Relaxed structures: MgZnO2

Biaxial strain was applied to MgZnO2 in the (0001) plane. Positive strain is tensile. Indices refer to the conventional cell of the ordered crystal (R3m). On the cubic axes of the simpler crystal in which Mg and Zn aren't told apart, (0001) is of the type {111}. The atoms and the rest of the lattice relaxed, so that the only stress is the imposed one.

MgZnO2 (R3m), -0.5% biaxial strain in the (0001) plane, relaxed in PBEsol (Quantum ESPRESSO):
{"group": "R3m", "cell": {"a": 3.212, "c": 31.614}, "sites": [["Mg", "3a", 0, 0, 0.2498], ["Mg", "3a", 0, 0, 0.4994], ["O", "3a", 0, 0, 0.0627], ["O", "3a", 0, 0, 0.3122], ["O", "3a", 0, 0, 0.562], ["O", "3a", 0, 0, 0.8128], ["Zn", "3a", 0, 0, 0.0004], ["Zn", "3a", 0, 0, 0.7506]]}

MgZnO2 (R3m), -0.5% biaxial strain in the (0001) plane, relaxed in r2SCAN (VASP):
{"group": "R3m", "cell": {"a": 3.21, "c": 31.637}, "sites": [["Mg", "3a", 0, 0, 0.5003], ["Mg", "3a", 0, 0, 0.7503], ["O", "3a", 0, 0, 0.1869], ["O", "3a", 0, 0, 0.438], ["O", "3a", 0, 0, 0.6882], ["O", "3a", 0, 0, 0.9374], ["Zn", "3a", 0, 0, 0.2493], ["Zn", "3a", 0, 0, 0.9996]]}

MgZnO2 (R3m), -1% biaxial strain in the (0001) plane, relaxed in PBEsol (Quantum ESPRESSO):
{"group": "R3m", "cell": {"a": 3.196, "c": 31.734}, "sites": [["Mg", "3a", 0, 0, 0.5004], ["Mg", "3a", 0, 0, 0.7501], ["O", "3a", 0, 0, 0.1873], ["O", "3a", 0, 0, 0.4381], ["O", "3a", 0, 0, 0.688], ["O", "3a", 0, 0, 0.9375], ["Zn", "3a", 0, 0, 0.2492], ["Zn", "3a", 0, 0, 0.9994]]}

MgZnO2 (R3m), -1% biaxial strain in the (0001) plane, relaxed in r2SCAN (VASP):
{"group": "R3m", "cell": {"a": 3.194, "c": 31.749}, "sites": [["Mg", "3a", 0, 0, 0.2498], ["Mg", "3a", 0, 0, 0.4998], ["O", "3a", 0, 0, 0.0625], ["O", "3a", 0, 0, 0.3116], ["O", "3a", 0, 0, 0.5619], ["O", "3a", 0, 0, 0.813], ["Zn", "3a", 0, 0, 0.0005], ["Zn", "3a", 0, 0, 0.7509]]}

MgZnO2 (R3m), -1.5% biaxial strain in the (0001) plane, relaxed in PBEsol (Quantum ESPRESSO):
{"group": "R3m", "cell": {"a": 3.18, "c": 31.854}, "sites": [["Mg", "3a", 0, 0, 0.5002], ["Mg", "3a", 0, 0, 0.75], ["O", "3a", 0, 0, 0.1874], ["O", "3a", 0, 0, 0.4383], ["O", "3a", 0, 0, 0.6882], ["O", "3a", 0, 0, 0.9377], ["Zn", "3a", 0, 0, 0.249], ["Zn", "3a", 0, 0, 0.9992]]}

MgZnO2 (R3m), -1.5% biaxial strain in the (0001) plane, relaxed in r2SCAN (VASP):
{"group": "R3m", "cell": {"a": 3.178, "c": 31.864}, "sites": [["Mg", "3a", 0, 0, 0.5], ["Mg", "3a", 0, 0, 0.7501], ["O", "3a", 0, 0, 0.1871], ["O", "3a", 0, 0, 0.4382], ["O", "3a", 0, 0, 0.6886], ["O", "3a", 0, 0, 0.9377], ["Zn", "3a", 0, 0, 0.2489], ["Zn", "3a", 0, 0, 0.9993]]}

MgZnO2 (R3m), -1.5% biaxial strain in the (0001) plane, other dimensions held, relaxed in PBEsol (Quantum ESPRESSO):
{"group": "R3m", "cell": {"a": 3.18, "c": 31.496}, "sites": [["Mg", "3a", 0, 0, 0.5004], ["Mg", "3a", 0, 0, 0.7502], ["O", "3a", 0, 0, 0.1872], ["O", "3a", 0, 0, 0.4381], ["O", "3a", 0, 0, 0.688], ["O", "3a", 0, 0, 0.9375], ["Zn", "3a", 0, 0, 0.2492], ["Zn", "3a", 0, 0, 0.9995]]}

MgZnO2 (R3m), -1.5% biaxial strain in the (0001) plane, other dimensions held, relaxed in r2SCAN (VASP):
{"group": "R3m", "cell": {"a": 3.178, "c": 31.525}, "sites": [["Mg", "3a", 0, 0, 0.5002], ["Mg", "3a", 0, 0, 0.7503], ["O", "3a", 0, 0, 0.1869], ["O", "3a", 0, 0, 0.4381], ["O", "3a", 0, 0, 0.6884], ["O", "3a", 0, 0, 0.9375], ["Zn", "3a", 0, 0, 0.2491], ["Zn", "3a", 0, 0, 0.9995]]}
